Relaxed structures: NbW3

Hydrostatic pressure was applied to NbW3. The atoms and the lattice relaxed at each pressure.

NbW3 (Immm), relaxed in optB86b-vdW (VASP):
{"group": "Immm", "cell": {"a": 3.19, "b": 4.517, "c": 9.037}, "sites": [["Nb", "2a", 0, 0, 0], ["W", "2c", 0, 0, 0.5], ["W", "4j", 0, 0.5, 0.2472]]}

NbW3 (Immm), relaxed in HISS (our DFT code):
{"group": "Immm", "cell": {"a": 3.18, "b": 4.499, "c": 9.024}, "sites": [["Nb", "2a", 0, 0, 0], ["W", "2c", 0, 0, 0.5], ["W", "4j", 0, 0.5, 0.2468]]}

NbW3 (Immm), relaxed in rev-vdW-DF2 (CP2K):
{"group": "Immm", "cell": {"a": 3.191, "b": 4.52, "c": 9.048}, "sites": [["Nb", "2a", 0, 0, 0], ["W", "2c", 0, 0, 0.5], ["W", "4j", 0, 0.5, 0.2476]]}

NbW3 (Immm), at 2 GPa, relaxed in r2SCAN (our DFT code):
{"group": "Immm", "cell": {"a": 3.186, "b": 4.51, "c": 9.032}, "sites": [["Nb", "2a", 0, 0, 0], ["W", "2c", 0, 0, 0.5], ["W", "4j", 0, 0.5, 0.2474]]}

NbW3 (Immm), at 2 GPa, relaxed in PBEsol (our DFT code):
{"group": "Immm", "cell": {"a": 3.168, "b": 4.487, "c": 8.979}, "sites": [["Nb", "2a", 0, 0, 0], ["W", "2c", 0, 0, 0.5], ["W", "4j", 0, 0.5, 0.2477]]}

NbW3 (Immm), at 2 GPa, relaxed in optB86b-vdW (VASP):
{"group": "Immm", "cell": {"a": 3.183, "b": 4.507, "c": 9.017}, "sites": [["Nb", "2a", 0, 0, 0], ["W", "2c", 0, 0, 0.5], ["W", "4j", 0, 0.5, 0.2473]]}

NbW3 (Immm), at 2 GPa, relaxed in r2SCAN+SOC (our DFT code):
{"group": "Immm", "cell": {"a": 3.186, "b": 4.511, "c": 9.036}, "sites": [["Nb", "2a", 0, 0, 0], ["W", "2c", 0, 0, 0.5], ["W", "4j", 0, 0.5, 0.2474]]}

NbW3 (Immm), at 2 GPa, relaxed in HISS (our DFT code):
{"group": "Immm", "cell": {"a": 3.174, "b": 4.489, "c": 9.004}, "sites": [["Nb", "2a", 0, 0, 0], ["W", "2c", 0, 0, 0.5], ["W", "4j", 0, 0.5, 0.2469]]}

NbW3 (Immm), at 2 GPa, relaxed in HSE06 (our DFT code):
{"group": "Immm", "cell": {"a": 3.181, "b": 4.497, "c": 9.006}, "sites": [["Nb", "2a", 0, 0, 0], ["W", "2c", 0, 0, 0.5], ["W", "4j", 0, 0.5, 0.2472]]}

NbW3 (Immm), at 2 GPa, relaxed in rev-vdW-DF2 (CP2K):
{"group": "Immm", "cell": {"a": 3.184, "b": 4.509, "c": 9.027}, "sites": [["Nb", "2a", 0, 0, 0], ["W", "2c", 0, 0, 0.5], ["W", "4j", 0, 0.5, 0.2476]]}

NbW3 (Immm), at 4 GPa, relaxed in r2SCAN (our DFT code):
{"group": "Immm", "cell": {"a": 3.179, "b": 4.5, "c": 9.01}, "sites": [["Nb", "2a", 0, 0, 0], ["W", "2c", 0, 0, 0.5], ["W", "4j", 0, 0.5, 0.2474]]}

NbW3 (Immm), at 4 GPa, relaxed in PBEsol (our DFT code):
{"group": "Immm", "cell": {"a": 3.161, "b": 4.477, "c": 8.959}, "sites": [["Nb", "2a", 0, 0, 0], ["W", "2c", 0, 0, 0.5], ["W", "4j", 0, 0.5, 0.2478]]}

NbW3 (Immm), at 4 GPa, relaxed in optB86b-vdW (VASP):
{"group": "Immm", "cell": {"a": 3.175, "b": 4.497, "c": 8.996}, "sites": [["Nb", "2a", 0, 0, 0], ["W", "2c", 0, 0, 0.5], ["W", "4j", 0, 0.5, 0.2473]]}

NbW3 (Immm), at 4 GPa, relaxed in r2SCAN+SOC (our DFT code):
{"group": "Immm", "cell": {"a": 3.179, "b": 4.501, "c": 9.015}, "sites": [["Nb", "2a", 0, 0, 0], ["W", "2c", 0, 0, 0.5], ["W", "4j", 0, 0.5, 0.2475]]}

NbW3 (Immm), at 4 GPa, relaxed in HISS (our DFT code):
{"group": "Immm", "cell": {"a": 3.168, "b": 4.479, "c": 8.984}, "sites": [["Nb", "2a", 0, 0, 0], ["W", "2c", 0, 0, 0.5], ["W", "4j", 0, 0.5, 0.247]]}

NbW3 (Immm), at 4 GPa, relaxed in HSE06 (our DFT code):
{"group": "Immm", "cell": {"a": 3.174, "b": 4.487, "c": 8.986}, "sites": [["Nb", "2a", 0, 0, 0], ["W", "2c", 0, 0, 0.5], ["W", "4j", 0, 0.5, 0.2473]]}

NbW3 (Immm), at 4 GPa, relaxed in rev-vdW-DF2 (CP2K):
{"group": "Immm", "cell": {"a": 3.176, "b": 4.499, "c": 9.006}, "sites": [["Nb", "2a", 0, 0, 0], ["W", "2c", 0, 0, 0.5], ["W", "4j", 0, 0.5, 0.2477]]}

NbW3 (Immm), at 6 GPa, relaxed in r2SCAN (our DFT code):
{"group": "Immm", "cell": {"a": 3.172, "b": 4.49, "c": 8.99}, "sites": [["Nb", "2a", 0, 0, 0], ["W", "2c", 0, 0, 0.5], ["W", "4j", 0, 0.5, 0.2475]]}

NbW3 (Immm), at 6 GPa, relaxed in PBEsol (our DFT code):
{"group": "Immm", "cell": {"a": 3.154, "b": 4.467, "c": 8.939}, "sites": [["Nb", "2a", 0, 0, 0], ["W", "2c", 0, 0, 0.5], ["W", "4j", 0, 0.5, 0.2479]]}

NbW3 (Immm), at 6 GPa, relaxed in optB86b-vdW (VASP):
{"group": "Immm", "cell": {"a": 3.168, "b": 4.487, "c": 8.977}, "sites": [["Nb", "2a", 0, 0, 0], ["W", "2c", 0, 0, 0.5], ["W", "4j", 0, 0.5, 0.2474]]}

NbW3 (Immm), at 6 GPa, relaxed in r2SCAN+SOC (our DFT code):
{"group": "Immm", "cell": {"a": 3.172, "b": 4.491, "c": 8.994}, "sites": [["Nb", "2a", 0, 0, 0], ["W", "2c", 0, 0, 0.5], ["W", "4j", 0, 0.5, 0.2476]]}

NbW3 (Immm), at 6 GPa, relaxed in HISS (our DFT code):
{"group": "Immm", "cell": {"a": 3.161, "b": 4.47, "c": 8.965}, "sites": [["Nb", "2a", 0, 0, 0], ["W", "2c", 0, 0, 0.5], ["W", "4j", 0, 0.5, 0.2471]]}

NbW3 (Immm), at 6 GPa, relaxed in HSE06 (our DFT code):
{"group": "Immm", "cell": {"a": 3.168, "b": 4.478, "c": 8.967}, "sites": [["Nb", "2a", 0, 0, 0], ["W", "2c", 0, 0, 0.5], ["W", "4j", 0, 0.5, 0.2474]]}

NbW3 (Immm), at 6 GPa, relaxed in rev-vdW-DF2 (CP2K):
{"group": "Immm", "cell": {"a": 3.169, "b": 4.489, "c": 8.985}, "sites": [["Nb", "2a", 0, 0, 0], ["W", "2c", 0, 0, 0.5], ["W", "4j", 0, 0.5, 0.2478]]}

NbW3 (Immm), at 8 GPa, relaxed in r2SCAN (our DFT code):
{"group": "Immm", "cell": {"a": 3.165, "b": 4.481, "c": 8.97}, "sites": [["Nb", "2a", 0, 0, 0], ["W", "2c", 0, 0, 0.5], ["W", "4j", 0, 0.5, 0.2476]]}

NbW3 (Immm), at 8 GPa, relaxed in PBEsol (our DFT code):
{"group": "Immm", "cell": {"a": 3.147, "b": 4.458, "c": 8.92}, "sites": [["Nb", "2a", 0, 0, 0], ["W", "2c", 0, 0, 0.5], ["W", "4j", 0, 0.5, 0.248]]}

NbW3 (Immm), at 8 GPa, relaxed in optB86b-vdW (VASP):
{"group": "Immm", "cell": {"a": 3.162, "b": 4.478, "c": 8.958}, "sites": [["Nb", "2a", 0, 0, 0], ["W", "2c", 0, 0, 0.5], ["W", "4j", 0, 0.5, 0.2475]]}

NbW3 (Immm), at 8 GPa, relaxed in mBEEF (VASP):
{"group": "Immm", "cell": {"a": 3.134, "b": 4.439, "c": 8.881}, "sites": [["Nb", "2a", 0, 0, 0], ["W", "2c", 0, 0, 0.5], ["W", "4j", 0, 0.5, 0.2477]]}

NbW3 (Immm), at 8 GPa, relaxed in r2SCAN+SOC (our DFT code):
{"group": "Immm", "cell": {"a": 3.165, "b": 4.481, "c": 8.974}, "sites": [["Nb", "2a", 0, 0, 0], ["W", "2c", 0, 0, 0.5], ["W", "4j", 0, 0.5, 0.2477]]}

NbW3 (Immm), at 8 GPa, relaxed in HISS (our DFT code):
{"group": "Immm", "cell": {"a": 3.156, "b": 4.461, "c": 8.945}, "sites": [["Nb", "2a", 0, 0, 0], ["W", "2c", 0, 0, 0.5], ["W", "4j", 0, 0.5, 0.2471]]}

NbW3 (Immm), at 8 GPa, relaxed in HSE06 (our DFT code):
{"group": "Immm", "cell": {"a": 3.161, "b": 4.469, "c": 8.948}, "sites": [["Nb", "2a", 0, 0, 0], ["W", "2c", 0, 0, 0.5], ["W", "4j", 0, 0.5, 0.2475]]}

NbW3 (Immm), at 8 GPa, relaxed in rev-vdW-DF2 (CP2K):
{"group": "Immm", "cell": {"a": 3.162, "b": 4.479, "c": 8.965}, "sites": [["Nb", "2a", 0, 0, 0], ["W", "2c", 0, 0, 0.5], ["W", "4j", 0, 0.5, 0.2479]]}
